Gd2SmFe6Ni3 (R-3m)

The starting structure is that of SmNi3 (R-3m), with the Sm on one of its sites replaced by Gd, and the Ni on one of its sites replaced by Fe.

Method
VASP relaxed the atoms and the lattice in PBE+U, with PBE PAW potentials (Fe_pv, Ni_pv, Sm_3, Gd), a 520 eV cutoff, Gaussian smearing of 0.1 eV, U = 6 eV on Gd f and 6×6×6 k-points along the computed cell's own vectors. The spins are collinear and spin–orbit coupling is left out, so no moment has an orbital part. An atom's moment is the part within a sphere round it, so the atoms' moments needn't add up to the cell's. In a test, such moments on V to Ni lay typically 0.2 to 0.4 μB from measured ordered moments. In a test, a search of spin orders like the one below ended with antiparallel spins for three in four known antiferromagnets, and with parallel ones for seven in eight ferromagnets.

Computing times, on virtual CPUs of a shared server
Method | k-points | Work | Runs | Total CPU time
PBE+U (VASP) | 6×6×6 | 1 cell of 12 atoms, relaxed | 6 | 29 h
A total includes any relaxation, mostly from another method's geometry, and further runs for band edges, spin states, other properties or references, whose cells and meshes can differ.

The 4f electrons of Sm are frozen in the core, as in Sm³⁺, so no computed moment includes theirs. By Hund's rules the free ion has 0.71 μB, from spin and orbit together, and a crystal's field can lower that. The PBE+U formation energy is against the pure elements, each relaxed by the same method, and has no fitted corrections. In a test on known compounds, such values lay typically 0.05 eV per atom from measured enthalpies, and over 0.18 in one case of ten. It doesn't show whether the crystal is stable against other compounds.

Results
Property | Method and value
Net spin moment of the 12-atom cell, without the 4f electrons of Sm | PBE+U gives 0.62 μB
Formation energy | PBE+U gives −0.110 eV/atom
Volume | PBE+U gives 15.48 Å³ per atom

In PBE+U the state given has antiparallel spins that don't cancel, and no gap or one of under 0.1 eV. Its spins started with sizes of 3 μB on Fe, 1.5 μB on Ni and 7 μB on Gd. The crystal was first relaxed from a start with the spin of Gd opposed to those of the 3d metals, and two other patterns of signs were then tried at that geometry. The first state is the one given. The nearest other had parallel spins, with a net moment of 27.92 μB for this cell, and lay 55 meV per atom of Fe, Gd or Ni above it. An order that wasn't tried may lie lower. The relaxation kept the symmetry of the atoms and their starting spins. Any distortions of under 0.02 Å were then averaged out.

Structure
The crystal is trigonal, R-3m (No. 166, hexagonal axes), with a = 5.053 Å, c = 25.199 Å. These and the sites are of the conventional cell, and the computed one has 12 atoms.

Element | Site | Position | Spin moment in PBE+U, without the 4f electrons of Sm (μB)
Fe | 18h | 0.0004, 0.5002, 0.0813 | −2.35
Ni | 6c | 0, 0, 0.3328 | −0.51
Ni | 3b | 0, 0, 1/2 | −0.54
Sm | 3a | 0, 0, 0 | 0.26
Gd | 6c | 0, 0, 0.1415 | 7.13